Relaxed structures: YScO3

The amount of Ba in YScO3 was varied, by putting it in place of one Y atom in cells of 40 and 20 atoms. In each cell the atoms and the lattice relaxed.

YScO3 (Imma), relaxed in r2SCAN:
{"group": "Imma", "cell": {"a": 5.605, "b": 8.101, "c": 5.509}, "sites": [["O", "4e", 0, 0.25, 0.8648], ["O", "8g", 0.25, 0.0775, 0.25], ["Sc", "4a", 0, 0, 0], ["Y", "4e", 0, 0.25, 0.4656]]}

YScO3 (Imma), relaxed in PBEsol:
{"group": "Imma", "cell": {"a": 5.572, "b": 8.055, "c": 5.485}, "sites": [["O", "4e", 0, 0.25, 0.8646], ["O", "8g", 0.25, 0.0782, 0.25], ["Sc", "4a", 0, 0, 0], ["Y", "4e", 0, 0.25, 0.4651]]}

Ba substituting for Y in YScO3 (Imma), 12.5% Ba, spin-polarized, relaxed in r2SCAN:
{"group": "Fmm2", "cell": {"a": 11.283, "b": 16.249, "c": 11.113}, "sites": [["Ba", "4a", 0, 0, 0.127], ["O", "4a", 0, 0, 0.4434], ["O", "4a", 0, 0, 0.9099], ["O", "8b", 0.25, 0.25, 0.193], ["O", "8c", 0, 0.2486, 0.3051], ["O", "8d", 0.2499, 0, 0.0583], ["O", "16e", 0.1213, 0.0864, 0.7462], ["O", "16e", 0.123, 0.1679, 0.5047], ["O", "16e", 0.1251, 0.1597, 0.9975], ["O", "16e", 0.1379, 0.0936, 0.2659], ["Sc", "8c", 0, 0.1229, 0.3792], ["Sc", "8c", 0, 0.1339, 0.8647], ["Sc", "16e", 0.2485, 0.126, 0.627], ["Y", "4a", 0, 0, 0.6414], ["Y", "8b", 0.25, 0.25, 0.392], ["Y", "8c", 0, 0.2471, 0.1056], ["Y", "8d", 0.2454, 0, 0.8586]]}

Ba substituting for Y in YScO3 (Imma), 12.5% Ba, spin-polarized, relaxed in PBEsol:
{"group": "Fmm2", "cell": {"a": 11.22, "b": 16.125, "c": 11.073}, "sites": [["Ba", "4a", 0, 0, 0.1273], ["O", "4a", 0, 0, 0.4447], ["O", "4a", 0, 0, 0.9106], ["O", "8b", 0.25, 0.25, 0.1929], ["O", "8c", 0, 0.249, 0.305], ["O", "8d", 0.2497, 0, 0.558], ["O", "16e", 0.1217, 0.087, 0.7447], ["O", "16e", 0.1232, 0.1683, 0.5044], ["O", "16e", 0.1253, 0.1601, 0.9977], ["O", "16e", 0.1388, 0.0934, 0.2665], ["Sc", "8c", 0, 0.1231, 0.379], ["Sc", "8c", 0, 0.1304, 0.8664], ["Sc", "16e", 0.2489, 0.1259, 0.6265], ["Y", "4a", 0, 0, 0.6433], ["Y", "8b", 0.25, 0.25, 0.3923], ["Y", "8c", 0, 0.2475, 0.1056], ["Y", "8d", 0.2416, 0, 0.8581]]}

Ba substituting for Y in YScO3 (Imma), 12.5% Ba, spin-polarized, relaxed in HSE06:
{"group": "Fmm2", "cell": {"a": 11.274, "b": 16.288, "c": 11.07}, "sites": [["Ba", "4a", 0, 0, 0.1285], ["O", "4a", 0, 0, 0.4436], ["O", "4a", 0, 0, 0.9109], ["O", "8b", 0.25, 0.25, 0.1937], ["O", "8c", 0, 0.2484, 0.3044], ["O", "8d", 0.2489, 0, 0.0575], ["O", "16e", 0.1211, 0.0858, 0.7467], ["O", "16e", 0.123, 0.168, 0.5047], ["O", "16e", 0.1249, 0.1603, 0.9974], ["O", "16e", 0.1374, 0.0932, 0.2655], ["Sc", "8c", 0, 0.123, 0.3791], ["Sc", "8c", 0, 0.1352, 0.8639], ["Sc", "16e", 0.2485, 0.1262, 0.6275], ["Y", "4a", 0, 0, 0.6415], ["Y", "8b", 0.25, 0.25, 0.3929], ["Y", "8c", 0, 0.2471, 0.1047], ["Y", "8d", 0.2471, 0, 0.858]]}

Ba substituting for Y in YScO3 (Imma), 25% Ba, spin-polarized, relaxed in r2SCAN:
20
Lattice="0 0 5.6111 -5.6729 0 0 0 -8.1585 0" pbc="T T T"
Ba -2.836 -6.119 0.003
Y -2.836 -2.04 0.222
O 0 -6.119 0.759
O -4.235 -3.439 1.368
O -1.437 -3.439 1.368
O -4.235 -0.64 1.368
O -1.437 -0.64 1.368
O -2.836 -6.119 2.418
Y 0 -2.04 2.603
Sc -2.836 -3.961 2.869
Sc -2.836 -0.118 2.869
Y 0 -6.119 2.993
O -2.836 -2.04 3.598
O -4.342 -7.647 4.083
O -1.331 -7.647 4.083
O -4.342 -4.591 4.083
O -1.331 -4.591 4.083
O 0 -2.04 4.834
Sc 0 -4.045 5.568
Sc 0 -0.034 5.568

Ba substituting for Y in YScO3 (Imma), 25% Ba, spin-polarized, relaxed in PBEsol:
20
Lattice="0 0 5.6027 -5.6316 0 0 0 -8.0667 0" pbc="T T T"
Y -2.816 -2.017 0.213
O 0 -6.05 0.754
O -4.207 -3.396 1.366
O -1.424 -3.396 1.366
O -4.207 -0.637 1.366
O -1.424 -0.637 1.366
O -2.816 -6.05 2.403
Y 0 -2.017 2.609
Sc -2.816 -3.968 2.844
Sc -2.816 -0.066 2.844
Y 0 -6.05 2.986
O -2.816 -2.017 3.593
O -4.326 -7.571 4.083
O -1.306 -7.571 4.083
O -4.326 -4.529 4.083
O -1.306 -4.529 4.083
O 0 -2.017 4.832
Ba -2.816 -6.05 5.591
Sc 0 -4.007 5.58
Sc 0 -0.026 5.58

Ba substituting for Y in YScO3 (Imma), 25% Ba, spin-polarized, relaxed in HSE06:
20
Lattice="0 0 5.5868 -5.6647 0 0 0 -8.1943 0" pbc="T T T"
Y -2.832 -2.049 0.234
O 0 -6.146 0.768
O -4.229 -3.446 1.364
O -1.436 -3.446 1.364
O -4.229 -0.652 1.364
O -1.436 -0.652 1.364
O -2.832 -6.146 2.395
Y 0 -2.049 2.576
Sc -2.832 -3.958 2.866
Sc -2.832 -0.139 2.866
Y 0 -6.146 2.991
O -2.832 -2.049 3.592
O -4.327 -7.667 4.066
O -1.337 -7.667 4.066
O -4.327 -4.625 4.066
O -1.337 -4.625 4.066
O 0 -2.049 4.8
Sc 0 -4.058 5.533
Sc 0 -0.039 5.533
Ba -2.832 -6.146 5.582
